Tetragonal SbPS4 from first principles

SbPS4 was built from InPS4 (I-4) by replacing In by Sb.

PBEsol: plane-wave DFT (VASP), gave the structure
HSE06@PBE: hybrid DFT (GPAW), at the PBEsol geometry
PET-MAD-S 1.6: machine-learned potential, relaxed for itself

Computing times, on virtual CPUs of a shared Intel Xeon server
Method | k-points | One run
PBEsol (VASP) | 6×6×6 | not given
HSE06@PBE (GPAW) | 3×3×3 | 51 s on 2 CPUs
PET-MAD-S 1.6 | n/a | under 1 s on 1 CPU
One run is the wall time to compute the 6-atom cell from scratch, at fixed geometry with those k-points, plus any analysis of its bands, orbitals and charges, which differs between methods.

The cell's proportions changed by 40% as it relaxed. A machine-learned potential finds that this structure, once disturbed, distorts and gains at least 78 meV per atom. The formation energy's elemental references include orthorhombic P and the S8 molecule.

The crystal is tetragonal (I-4). Its primitive cell in extended XYZ format, in Å:
6
Lattice="-3.1185 3.1185 3.545 3.1185 -3.1185 3.545 3.1185 3.1185 -3.545" pbc="T T T"
P 0 3.118 1.772
S 4.095 1.505 -0.766
S -0.977 1.613 2.779
S 1.613 0.977 4.311
S 1.505 2.142 0.766
Sb 0 0 0

At 0 K, PBEsol finds a vibration that is very soft or unstable.

Property | Method and value
Band gap (eV) | PBEsol gives 0.37, HSE06@PBE gives 1.01
Formation energy (eV/atom) | PBEsol gives −0.147, PET-MAD-S 1.6 gives −0.173
Volume per atom (Å³) | PBEsol gives 22.98, PET-MAD-S 1.6 gives 25.29
Harmonic-mean electron mass (m_e) | PBEsol gives 1.288
Harmonic-mean hole mass (m_e) | PBEsol gives 0.53

In PBEsol the gap is indirect; the valence edge is mainly S p; the conduction edge is mainly Sb p and S p. Local-orbital optB88-vdW in the program CP2K disagrees on the harmonic-mean electron mass, giving 0.884 m_e. r2SCAN in the program VASP has no result, as it relaxes the crystal to another structure.